Fe4Co3Ni9 (R-3m)

The starting structure is that of Ni3Fe (Pm-3m), with 1/4 of the Ni replaced by Co in one ordered arrangement.

Structure relaxed by PBEsol in our DFT code. Also run on that structure: r2SCAN-L (VASP). Relaxed separately: the machine-learned potential PET-OMat-S and r2SCAN (our DFT code).

Computing times, on virtual CPUs of a shared AMD EPYC server
Method | k-points | One run
PBEsol (our DFT code) | 7×7×7 | 52 s on 4 CPUs
r2SCAN-L (VASP) | 7×7×7 | not given
r2SCAN (our DFT code) | 7×7×7 | 45 s on 4 CPUs
HSE06 (our DFT code) | 7×7×7 | 3.4 min on 16 CPUs
PET-OMat-S | n/a | under 1 s on 1 CPU
PBEsol+DMFT (w2dynamics) | 8×8×8 | not given
One run is the wall time to compute the 16-atom cell from scratch, at fixed geometry with those k-points, plus any analysis of its bands, orbitals and charges, which differs between methods. DMFT's k-points and times are for primitive cells, which can have fewer atoms, and one run covers its bands and all the iterations of its loop.

r2SCAN-L is an orbital-free form of r2SCAN, which takes the density's Laplacian in place of the kinetic energy density. The density of states is a broadened average over interpolated bands, and can be 20% or more from the value at the Fermi level itself. The spins were started parallel, and another order may lie lower.

data_Fe4Co3Ni9
_symmetry_space_group_name_H-M 'R-3m'
_symmetry_Int_Tables_number 166
_cell_length_a 4.925
_cell_length_b 4.925
_cell_length_c 24.18
_cell_angle_alpha 90
_cell_angle_beta 90
_cell_angle_gamma 120
loop_
_atom_site_label
_atom_site_fract_x
_atom_site_fract_y
_atom_site_fract_z
Fe1 0 0 0
Fe2 0 0 0.2513
Fe3 0 0 0.5
Co1 0 0.5 0
Ni1 0.1664 0.3328 0.0834
Ni2 0 0.5 0.5

Property | Method and value
Formation energy (eV/atom) | PBEsol gives −0.061, PET-OMat-S gives −0.068, r2SCAN gives −0.108
Bulk modulus (GPa) | PBEsol gives 230, PET-OMat-S gives 170, r2SCAN gives 210
Density of states within 0.4 eV of E_F (states/eV per atom) | PBEsol gives 0.85, r2SCAN-L gives 0.70, r2SCAN gives 0.59
Shear modulus (GPa) | PBEsol gives 111, PET-OMat-S gives 95, r2SCAN gives 85

The hybrid HSE06 in our DFT code disagrees on the density of states within 0.4 eV of E_F, giving 0.26 states/eV per atom.

At 0 K, PBEsol finds no imaginary vibration at the zone centre.